Crystal record: Hf3Zr2S9Se (Cm)

The starting structure is that of HfS2 (P-3m1), with 2/5 of the Hf replaced by Zr and 1/10 of the S replaced by Se in one ordered arrangement.

r2SCAN+D3(BJ): meta-GGA DFT (our DFT code), gave the structure
PBE0@PBE: hybrid DFT (GPAW), at the r2SCAN+D3(BJ) geometry
rVV10: plane-wave DFT (our DFT code), relaxed for itself

Computing times, on virtual CPUs of a shared Intel Xeon (Granite Rapids) server
Method | k-points | One run
r2SCAN+D3(BJ) (our DFT code) | 7×5×7 | 2.2 min on 12 CPUs
r2SCAN+D3(BJ) (VASP) | 7×5×7 | not given
rVV10 (our DFT code) | 7×5×7 | 2.1 min on 8 CPUs
r2SCAN+D3(BJ)-ATM (our DFT code) | 7×5×7 | 4.6 min on 2 CPUs
PBE0@PBE (GPAW) | 4×3×4 | not given
One run is the wall time to compute the 15-atom cell from scratch, at fixed geometry with those k-points, plus any analysis of its bands, orbitals and charges, which differs between methods.

The formation energy's elemental references include the S8 molecule.

data_Hf3Zr2S9Se
_symmetry_space_group_name_H-M 'Cm'
_symmetry_Int_Tables_number 8
_cell_length_a 31.669
_cell_length_b 3.659
_cell_length_c 5.912
_cell_angle_alpha 90
_cell_angle_beta 90.09
_cell_angle_gamma 90
loop_
_atom_site_label
_atom_site_fract_x
_atom_site_fract_y
_atom_site_fract_z
S1 0.533 0 0.2406
S2 0.0664 0 0.7518
S3 0.1334 0 0.2408
S4 0.6675 0 0.7575
S5 0.2669 0 0.7627
S6 0.3341 0 0.2414
S7 0.8666 0 0.756
S8 0.9327 0 0.2394
S9 0.4656 0 0.7522
Se1 0.7337 0 0.2701
Zr1 0.9996 0 0.9952
Zr2 0.5999 0 0.9976
Hf1 0.1998 0 0.9973
Hf2 0.8009 0 0.9999
Hf3 0.3999 0 0.9975

Band gap (eV): r2SCAN+D3(BJ) gives 1.06, PBE0@PBE gives 2.38, rVV10 gives 0.72
Formation energy (eV/atom): r2SCAN+D3(BJ) gives −1.853, rVV10 gives −1.658
Volume per atom (Å³): r2SCAN+D3(BJ) gives 22.84, rVV10 gives 23.21
Harmonic-mean hole mass (m_e): r2SCAN+D3(BJ) gives 0.75, rVV10 gives 0.72

In r2SCAN+D3(BJ) the gap is indirect; the valence edge is mainly S p and Se p; the conduction edge is mainly Zr d.

At 0 K, the machine-learned potential PET-OMat-S+D3(BJ) finds no imaginary vibration in a supercell of 60 atoms.